Relaxed structures: NiCoO2

Biaxial strain was applied to NiCoO2 in the (0001) plane. Positive strain is tensile. Indices refer to the conventional cell of the ordered crystal (R-3m). The atoms and the rest of the lattice relaxed, so that the only stress is the imposed one.

NiCoO2 (R-3m), +0.75% biaxial strain in the (0001) plane, relaxed in PBEsol (VASP):
{"group": "R-3m", "cell": {"a": 2.801, "c": 16.617}, "sites": [["Co", "3b", 0, 0, 0.5], ["Ni", "3a", 0, 0, 0], ["O", "6c", 0, 0, 0.1082]]}

NiCoO2 (R-3m), +1.5% biaxial strain in the (0001) plane, relaxed in PBEsol (VASP):
{"group": "R-3m", "cell": {"a": 2.822, "c": 16.547}, "sites": [["Co", "3b", 0, 0, 0.5], ["Ni", "3a", 0, 0, 0], ["O", "6c", 0, 0, 0.1086]]}

NiCoO2 (R-3m), +2.25% biaxial strain in the (0001) plane, relaxed in PBEsol (VASP):
{"group": "R-3m", "cell": {"a": 2.843, "c": 16.477}, "sites": [["Co", "3b", 0, 0, 0.5], ["Ni", "3a", 0, 0, 0], ["O", "6c", 0, 0, 0.1089]]}

NiCoO2 (R-3m), +2.25% biaxial strain in the (0001) plane, relaxed in r2SCAN (VASP):
{"group": "R-3m", "cell": {"a": 2.857, "c": 16.609}, "sites": [["Co", "3b", 0, 0, 0.5], ["Ni", "3a", 0, 0, 0], ["O", "6c", 0, 0, 0.1089]]}

NiCoO2 (R-3m), +2.25% biaxial strain in the (0001) plane, other dimensions held, relaxed in PBEsol (VASP):
{"group": "R-3m", "cell": {"a": 2.843, "c": 16.688}, "sites": [["Co", "3b", 0, 0, 0.5], ["Ni", "3a", 0, 0, 0], ["O", "6c", 0, 0, 0.1086]]}
